Computed properties of HgZn2S2Te (Imm2)

This crystal was modelled from MgZn2S2Te (Imm2; itself made from ZnS by substitution) by replacing Mg by Hg.

The geometry is from r2SCAN (our DFT code, 500 eV cutoff) under symmetry constraints. Single-point runs followed with the hybrid HSE06 (our DFT code).

Computing times, on virtual CPUs of a shared AMD EPYC server
Method | k-points | One run
r2SCAN (our DFT code) | 10×10×10 | 2.9 min on 1 CPU
r2SCAN+SOC (our DFT code) | 10×10×10 | 2.2 min on 4 CPUs
HSE06 (our DFT code) | 5×5×5 | 71 s on 2 CPUs
One run is the wall time to compute the 6-atom cell from scratch, at fixed geometry with those k-points, plus any analysis of its bands, orbitals and charges, which differs between methods.

Spin-orbit coupling is left out of the properties listed below, though the crystal holds Hg and Te. The formation energy's elemental references include the S8 molecule. For the thermal conductivity, force constants were fitted to randomly displaced supercells, with k-meshes of their own, for the phonons' Boltzmann equation with three-phonon, four-phonon and isotope scattering. The crystal is perfect, ordered and at its 0 K volume, and conduction and scattering by electrons are left out. With r2SCAN or PBEsol, half of about 90 measured crystals came within a fifth and nine in ten within a factor of 2, not counting the softest and most anharmonic, for which no value is given. Heat that tunnels between modes is added, by Wigner's formula. Where a gap was too narrow for Born charges, long-range dipole forces are left out, which in tests changed a value by up to about 10%. A random alloy can conduct several times less than an ordered one, and tens of times less if its masses differ widely. A learned potential lacks long-range dipole forces, and is typically 10 to 25% from DFT.

The crystal is orthorhombic, Imm2 (No. 44), with a = 4.064 Å, b = 4.124 Å, c = 17.425 Å. Its sites are Hg 2a (0, 0, 0.9857); S 2b (0, 1/2, 0.2580), 2b (1/2, 0, 0.3974); Zn 2a (0, 0, 0.3278), 2a (0, 0, 0.6861); Te 2b (1/2, 0, 0.0949).

Property | Method and value
Band gap (eV) | r2SCAN gives 0.43, HSE06 gives 0.87
Formation energy (eV/atom) | r2SCAN gives −0.593
Volume per atom (Å³) | r2SCAN gives 24.34
Mean lattice thermal conductivity at 300 K (W/(m K)) | r2SCAN gives 1.52

In r2SCAN the gap is indirect; the valence edge is mainly Te p; the conduction edge is mainly Zn s, Hg s and S s. BEEF-vdW typically makes a semiconductor's gap 0.9 eV too narrow. BEEF-vdW in the program VASP disagrees on the band gap, giving 0.00 eV. LDA in the program VASP disagrees on the band gap, giving 0.00 eV.

At 0 K, r2SCAN finds no imaginary vibration at the zone centre.